Relaxed structures: CuAlS2

In CuAlS2, one S atom in 32 was replaced by O or Te. All runs used one cell of 64 atoms, in which the atoms and the lattice relaxed.

CuAlS2 (P-4m2), relaxed in HSE06:
{"group": "P-4m2", "cell": {"a": 3.713, "c": 5.401}, "sites": [["Al", "1c", 0.5, 0.5, 0.5], ["Cu", "1a", 0, 0, 0], ["S", "2g", 0, 0.5, 0.257]]}

O substituting for S in CuAlS2 (P-4m2), 1 in 32, relaxed in HSE06:
{"group": "Imm2", "cell": {"a": 14.759, "b": 14.82, "c": 10.857}, "sites": [["Al", "4c", 0.1071, 0.5, 0.7525], ["Al", "4c", 0.1248, 0, 0.7502], ["Al", "4c", 0.125, 0.5, 0.2529], ["Al", "4c", 0.1293, 0, 0.2518], ["Al", "8e", 0.1257, 0.2493, 0.2511], ["Al", "8e", 0.1261, 0.2509, 0.7479], ["Cu", "4d", 0, 0.1239, 0.4989], ["Cu", "4d", 0, 0.1266, 0], ["Cu", "4d", 0, 0.3523, 0.0225], ["Cu", "4d", 0, 0.3729, 0.5], ["Cu", "8e", 0.2487, 0.1228, 0.497], ["Cu", "8e", 0.2497, 0.3752, 0.501], ["O", "2b", 0, 0.5, 0.8168], ["S", "2a", 0, 0, 0.3697], ["S", "2a", 0, 0, 0.873], ["S", "2b", 0, 0.5, 0.3735], ["S", "4c", 0.241, 0.5, 0.8678], ["S", "4c", 0.2494, 0, 0.8726], ["S", "4d", 0, 0.2495, 0.3712], ["S", "4d", 0, 0.2515, 0.8692], ["S", "8e", 0.1246, 0.3755, 0.6286], ["S", "8e", 0.1249, 0.1247, 0.6286], ["S", "8e", 0.1253, 0.1248, 0.1297], ["S", "8e", 0.1278, 0.3754, 0.1304], ["S", "8e", 0.2496, 0.2499, 0.8726]]}

O substituting for S in CuAlS2 (P-4m2), 1 in 32, relaxed in PBEsol:
{"group": "Imm2", "cell": {"a": 14.728, "b": 14.766, "c": 10.562}, "sites": [["Al", "4c", 0.1071, 0, 0.7563], ["Al", "4c", 0.1248, 0.5, 0.7501], ["Al", "4c", 0.125, 0, 0.2528], ["Al", "4c", 0.129, 0.5, 0.2515], ["Al", "8e", 0.1252, 0.2504, 0.2503], ["Al", "8e", 0.1263, 0.2492, 0.7477], ["Cu", "4d", 0, 0.1264, 0.5006], ["Cu", "4d", 0, 0.1463, 0.0231], ["Cu", "4d", 0, 0.3732, 0.9997], ["Cu", "4d", 0, 0.3758, 0.4983], ["Cu", "8e", 0.2482, 0.3764, 0.4964], ["Cu", "8e", 0.2493, 0.1247, 0.5015], ["O", "2a", 0, 0, 0.8261], ["S", "2a", 0, 0, 0.3778], ["S", "2b", 0, 0.5, 0.3736], ["S", "2b", 0, 0.5, 0.8774], ["S", "4c", 0.2418, 0, 0.8722], ["S", "4c", 0.2495, 0.5, 0.877], ["S", "4d", 0, 0.2491, 0.8726], ["S", "4d", 0, 0.2501, 0.3756], ["S", "8e", 0.1246, 0.1235, 0.6256], ["S", "8e", 0.1248, 0.3753, 0.6237], ["S", "8e", 0.1252, 0.3752, 0.1247], ["S", "8e", 0.1282, 0.1242, 0.1249], ["S", "8e", 0.2499, 0.2494, 0.3766]]}

O substituting for S in CuAlS2 (P-4m2), 1 in 32, relaxed in r2SCAN:
{"group": "Imm2", "cell": {"a": 14.752, "b": 14.802, "c": 10.688}, "sites": [["Al", "4c", 0.1071, 0.5, 0.7549], ["Al", "4c", 0.1248, 0, 0.7502], ["Al", "4c", 0.125, 0.5, 0.2525], ["Al", "4c", 0.1292, 0, 0.2517], ["Al", "8e", 0.1254, 0.2495, 0.2506], ["Al", "8e", 0.1262, 0.2509, 0.7479], ["Cu", "4d", 0, 0.1241, 0.4986], ["Cu", "4d", 0, 0.1267, 0], ["Cu", "4d", 0, 0.3539, 0.0215], ["Cu", "4d", 0, 0.3734, 0.5001], ["Cu", "8e", 0.2484, 0.1234, 0.4969], ["Cu", "8e", 0.2493, 0.3753, 0.5014], ["O", "2b", 0, 0.5, 0.8221], ["S", "2a", 0, 0, 0.3716], ["S", "2a", 0, 0, 0.8751], ["S", "2b", 0, 0.5, 0.3753], ["S", "4c", 0.2415, 0.5, 0.8704], ["S", "4c", 0.2496, 0, 0.8746], ["S", "4d", 0, 0.2497, 0.3732], ["S", "4d", 0, 0.2512, 0.871], ["S", "8e", 0.1244, 0.3761, 0.6274], ["S", "8e", 0.1248, 0.1248, 0.6262], ["S", "8e", 0.1254, 0.1248, 0.1273], ["S", "8e", 0.1276, 0.3756, 0.1274], ["S", "8e", 0.2499, 0.2495, 0.8745]]}

O substituting for S in CuAlS2 (P-4m2), 1 in 32, relaxed in r2SCAN+rVV10:
{"group": "Imm2", "cell": {"a": 14.717, "b": 14.757, "c": 10.628}, "sites": [["Al", "4c", 0.107, 0, 0.7579], ["Al", "4c", 0.1249, 0.5, 0.7501], ["Al", "4c", 0.125, 0, 0.2522], ["Al", "4c", 0.1291, 0.5, 0.2515], ["Al", "8e", 0.1252, 0.2501, 0.2499], ["Al", "8e", 0.1261, 0.2492, 0.7482], ["Cu", "4d", 0, 0.1263, 0.5006], ["Cu", "4d", 0, 0.1402, 0.0161], ["Cu", "4d", 0, 0.3733, 0.9996], ["Cu", "4d", 0, 0.3757, 0.4982], ["Cu", "8e", 0.2482, 0.3761, 0.4969], ["Cu", "8e", 0.2488, 0.1245, 0.5021], ["O", "2a", 0, 0, 0.8282], ["S", "2a", 0, 0, 0.3755], ["S", "2b", 0, 0.5, 0.3718], ["S", "2b", 0, 0.5, 0.8754], ["S", "4c", 0.2419, 0, 0.8714], ["S", "4c", 0.2497, 0.5, 0.875], ["S", "4d", 0, 0.2484, 0.8718], ["S", "4d", 0, 0.2499, 0.3734], ["S", "8e", 0.1241, 0.1233, 0.6284], ["S", "8e", 0.1247, 0.3751, 0.6258], ["S", "8e", 0.1253, 0.3751, 0.1266], ["S", "8e", 0.1273, 0.1239, 0.1258], ["S", "8e", 0.2497, 0.2491, 0.3747]]}

Te substituting for S in CuAlS2 (P-4m2), 1 in 32, relaxed in HSE06:
{"group": "Imm2", "cell": {"a": 14.888, "b": 14.942, "c": 10.85}, "sites": [["Al", "4d", 0, 0.1253, 0.8733], ["Al", "4d", 0, 0.135, 0.385], ["Al", "4d", 0, 0.3754, 0.8755], ["Al", "4d", 0, 0.3777, 0.3762], ["Al", "8e", 0.2485, 0.3743, 0.3724], ["Al", "8e", 0.2497, 0.1252, 0.3769], ["Cu", "4c", 0.1241, 0.5, 0.6248], ["Cu", "4c", 0.1249, 0, 0.625], ["Cu", "4c", 0.1251, 0.5, 0.1239], ["Cu", "4c", 0.1417, 0, 0.1089], ["Cu", "8e", 0.1237, 0.2499, 0.1246], ["Cu", "8e", 0.1261, 0.2526, 0.6281], ["S", "2a", 0, 0, 0.7538], ["S", "2b", 0, 0.5, 0.253], ["S", "2b", 0, 0.5, 0.7547], ["S", "4c", 0.2468, 0.5, 0.757], ["S", "4c", 0.2495, 0.5, 0.2531], ["S", "4d", 0, 0.251, 0.754], ["S", "4d", 0, 0.2544, 0.2557], ["S", "8e", 0.1247, 0.3748, 0.997], ["S", "8e", 0.1251, 0.3757, 0.4966], ["S", "8e", 0.1266, 0.1275, 0.9919], ["S", "8e", 0.1267, 0.1272, 0.5021], ["S", "8e", 0.248, 0.2484, 0.2538], ["Te", "2a", 0, 0, 0.2402]]}

Te substituting for S in CuAlS2 (P-4m2), 1 in 32, relaxed in PBEsol:
{"group": "Imm2", "cell": {"a": 14.84, "b": 14.883, "c": 10.577}, "sites": [["Al", "4d", 0, 0.1254, 0.8733], ["Al", "4d", 0, 0.1353, 0.3865], ["Al", "4d", 0, 0.3755, 0.8756], ["Al", "4d", 0, 0.3776, 0.376], ["Al", "8e", 0.2483, 0.3741, 0.3723], ["Al", "8e", 0.2496, 0.125, 0.3767], ["Cu", "4c", 0.1237, 0.5, 0.6242], ["Cu", "4c", 0.125, 0, 0.6258], ["Cu", "4c", 0.1251, 0.5, 0.124], ["Cu", "4c", 0.1417, 0, 0.1069], ["Cu", "8e", 0.1237, 0.2502, 0.1245], ["Cu", "8e", 0.126, 0.2525, 0.6284], ["S", "2a", 0, 0, 0.7495], ["S", "2b", 0, 0.5, 0.2482], ["S", "2b", 0, 0.5, 0.7501], ["S", "4c", 0.2466, 0.5, 0.7517], ["S", "4c", 0.2494, 0.5, 0.2489], ["S", "4d", 0, 0.2511, 0.7496], ["S", "4d", 0, 0.2541, 0.251], ["S", "8e", 0.1248, 0.375, 0.0013], ["S", "8e", 0.1249, 0.3754, 0.5011], ["S", "8e", 0.1268, 0.128, 0.996], ["S", "8e", 0.127, 0.1269, 0.5071], ["S", "8e", 0.248, 0.2483, 0.2493], ["Te", "2a", 0, 0, 0.2379]]}

Te substituting for S in CuAlS2 (P-4m2), 1 in 32, relaxed in r2SCAN:
{"group": "Imm2", "cell": {"a": 14.876, "b": 14.924, "c": 10.699}, "sites": [["Al", "4d", 0, 0.1254, 0.8733], ["Al", "4d", 0, 0.1352, 0.386], ["Al", "4d", 0, 0.3755, 0.8755], ["Al", "4d", 0, 0.3776, 0.3761], ["Al", "8e", 0.2484, 0.3742, 0.3723], ["Al", "8e", 0.2497, 0.1251, 0.3769], ["Cu", "4c", 0.1239, 0.5, 0.6245], ["Cu", "4c", 0.125, 0, 0.6254], ["Cu", "4c", 0.125, 0.5, 0.1239], ["Cu", "4c", 0.1417, 0, 0.1081], ["Cu", "8e", 0.1237, 0.25, 0.1244], ["Cu", "8e", 0.1261, 0.2526, 0.6283], ["S", "2a", 0, 0, 0.7518], ["S", "2b", 0, 0.5, 0.2508], ["S", "2b", 0, 0.5, 0.7525], ["S", "4c", 0.2467, 0.5, 0.7545], ["S", "4c", 0.2493, 0.5, 0.2511], ["S", "4d", 0, 0.2511, 0.7519], ["S", "4d", 0, 0.2542, 0.2535], ["S", "8e", 0.1247, 0.3749, 0.999], ["S", "8e", 0.125, 0.3756, 0.4987], ["S", "8e", 0.1267, 0.1276, 0.9937], ["S", "8e", 0.1269, 0.1271, 0.5045], ["S", "8e", 0.248, 0.2483, 0.2517], ["Te", "2a", 0, 0, 0.2394]]}

Te substituting for S in CuAlS2 (P-4m2), 1 in 32, relaxed in r2SCAN+rVV10:
{"group": "Imm2", "cell": {"a": 14.836, "b": 14.884, "c": 10.654}, "sites": [["Al", "4d", 0, 0.1254, 0.8732], ["Al", "4d", 0, 0.1352, 0.3862], ["Al", "4d", 0, 0.3755, 0.8755], ["Al", "4d", 0, 0.3777, 0.3761], ["Al", "8e", 0.2483, 0.3742, 0.3722], ["Al", "8e", 0.2497, 0.1251, 0.3769], ["Cu", "4c", 0.1239, 0.5, 0.6245], ["Cu", "4c", 0.125, 0, 0.6254], ["Cu", "4c", 0.125, 0.5, 0.1239], ["Cu", "4c", 0.142, 0, 0.1079], ["Cu", "8e", 0.1236, 0.2499, 0.1244], ["Cu", "8e", 0.1261, 0.2527, 0.6284], ["S", "2a", 0, 0, 0.7514], ["S", "2b", 0, 0.5, 0.2503], ["S", "2b", 0, 0.5, 0.7521], ["S", "4c", 0.2466, 0.5, 0.7542], ["S", "4c", 0.2494, 0.5, 0.2507], ["S", "4d", 0, 0.2511, 0.7515], ["S", "4d", 0, 0.2542, 0.2531], ["S", "8e", 0.1247, 0.3749, 0.9995], ["S", "8e", 0.125, 0.3756, 0.4991], ["S", "8e", 0.1267, 0.1277, 0.994], ["S", "8e", 0.1269, 0.1271, 0.5051], ["S", "8e", 0.2479, 0.2483, 0.2512], ["Te", "2a", 0, 0, 0.239]]}
